Relaxed structures: AuSbO2

Hydrostatic pressure was applied to AuSbO2. The atoms and the lattice relaxed at each pressure.

AuSbO2 (R-3m), at 2.5 GPa, relaxed in PBEsol (VASP):
{"group": "R-3m", "cell": {"a": 3.554, "c": 18.231}, "sites": [["Au", "3a", 0, 0, 0], ["O", "6c", 0, 0, 0.1097], ["Sb", "3b", 0, 0, 0.5]]}

AuSbO2 (R-3m), at 5 GPa, relaxed in PBEsol (VASP):
{"group": "R-3m", "cell": {"a": 3.511, "c": 18.282}, "sites": [["Au", "3a", 0, 0, 0], ["O", "6c", 0, 0, 0.109], ["Sb", "3b", 0, 0, 0.5]]}

AuSbO2 (R-3m), at 10 GPa, relaxed in PBEsol (VASP):
{"group": "R-3m", "cell": {"a": 3.418, "c": 18.494}, "sites": [["Au", "3a", 0, 0, 0], ["O", "6c", 0, 0, 0.1073], ["Sb", "3b", 0, 0, 0.5]]}
